Relaxed structures: Sr3Hf2O7

Biaxial strain was applied to Sr3Hf2O7 in the (001) plane. Positive strain is tensile. The atoms and the rest of the lattice relaxed, so that the only stress is the imposed one.

Sr3Hf2O7 (I4/mmm), -1.6% biaxial strain in the (001) plane, relaxed in r2SCAN:
{"group": "I4/mmm", "cell": {"a": 4.042, "c": 21.092}, "sites": [["Hf", "4e", 0, 0, 0.0994], ["O", "2a", 0, 0, 0], ["O", "4e", 0, 0, 0.1982], ["O", "8g", 0, 0.5, 0.0977], ["Sr", "2b", 0, 0, 0.5], ["Sr", "4e", 0, 0, 0.3128]]}

Sr3Hf2O7 (I4/mmm), -1.6% biaxial strain in the (001) plane, relaxed in PBE:
{"group": "I4/mmm", "cell": {"a": 4.076, "c": 21.225}, "sites": [["Hf", "4e", 0, 0, 0.0996], ["O", "2a", 0, 0, 0], ["O", "4e", 0, 0, 0.1985], ["O", "8g", 0, 0.5, 0.0979], ["Sr", "2b", 0, 0, 0.5], ["Sr", "4e", 0, 0, 0.3125]]}

Sr3Hf2O7 (I4/mmm), -0.8% biaxial strain in the (001) plane, relaxed in r2SCAN:
{"group": "I4/mmm", "cell": {"a": 4.075, "c": 20.996}, "sites": [["Hf", "4e", 0, 0, 0.0995], ["O", "2a", 0, 0, 0], ["O", "4e", 0, 0, 0.1984], ["O", "8g", 0, 0.5, 0.0978], ["Sr", "2b", 0, 0, 0.5], ["Sr", "4e", 0, 0, 0.3131]]}

Sr3Hf2O7 (I4/mmm), -0.8% biaxial strain in the (001) plane, relaxed in PBE:
{"group": "I4/mmm", "cell": {"a": 4.109, "c": 21.126}, "sites": [["Hf", "4e", 0, 0, 0.0997], ["O", "2a", 0, 0, 0], ["O", "4e", 0, 0, 0.1987], ["O", "8g", 0, 0.5, 0.098], ["Sr", "2b", 0, 0, 0.5], ["Sr", "4e", 0, 0, 0.3129]]}

Sr3Hf2O7 (I4/mmm), +0.8% biaxial strain in the (001) plane, relaxed in r2SCAN:
{"group": "I4/mmm", "cell": {"a": 4.141, "c": 20.811}, "sites": [["Hf", "4e", 0, 0, 0.0998], ["O", "2a", 0, 0, 0], ["O", "4e", 0, 0, 0.1988], ["O", "8g", 0, 0.5, 0.098], ["Sr", "2b", 0, 0, 0.5], ["Sr", "4e", 0, 0, 0.3139]]}

Sr3Hf2O7 (I4/mmm), +0.8% biaxial strain in the (001) plane, relaxed in PBE:
{"group": "I4/mmm", "cell": {"a": 4.176, "c": 20.934}, "sites": [["Hf", "4e", 0, 0, 0.1], ["O", "2a", 0, 0, 0], ["O", "4e", 0, 0, 0.199], ["O", "8g", 0, 0.5, 0.0983], ["Sr", "2b", 0, 0, 0.5], ["Sr", "4e", 0, 0, 0.3137]]}

Sr3Hf2O7 (I4/mmm), +1.6% biaxial strain in the (001) plane, relaxed in r2SCAN:
{"group": "I4/mmm", "cell": {"a": 4.173, "c": 20.722}, "sites": [["Hf", "4e", 0, 0, 0.0999], ["O", "2a", 0, 0, 0], ["O", "4e", 0, 0, 0.199], ["O", "8g", 0, 0.5, 0.0981], ["Sr", "2b", 0, 0, 0.5], ["Sr", "4e", 0, 0, 0.3143]]}

Sr3Hf2O7 (I4/mmm), +1.6% biaxial strain in the (001) plane, relaxed in PBE:
{"group": "I4/mmm", "cell": {"a": 4.209, "c": 20.843}, "sites": [["Hf", "4e", 0, 0, 0.1002], ["O", "2a", 0, 0, 0], ["O", "4e", 0, 0, 0.1992], ["O", "8g", 0, 0.5, 0.0984], ["Sr", "2b", 0, 0, 0.5], ["Sr", "4e", 0, 0, 0.3141]]}

Sr3Hf2O7 (I4/mmm), +1.6% biaxial strain in the (001) plane, other dimensions held, relaxed in r2SCAN:
{"group": "I4/mmm", "cell": {"a": 4.173, "c": 20.902}, "sites": [["Hf", "4e", 0, 0, 0.0997], ["O", "2a", 0, 0, 0], ["O", "4e", 0, 0, 0.1984], ["O", "8g", 0, 0.5, 0.098], ["Sr", "2b", 0, 0, 0.5], ["Sr", "4e", 0, 0, 0.314]]}

Sr3Hf2O7 (I4/mmm), +1.6% biaxial strain in the (001) plane, other dimensions held, relaxed in PBE:
{"group": "I4/mmm", "cell": {"a": 4.209, "c": 21.029}, "sites": [["Hf", "4e", 0, 0, 0.0999], ["O", "2a", 0, 0, 0], ["O", "4e", 0, 0, 0.1987], ["O", "8g", 0, 0.5, 0.0983], ["Sr", "2b", 0, 0, 0.5], ["Sr", "4e", 0, 0, 0.3138]]}
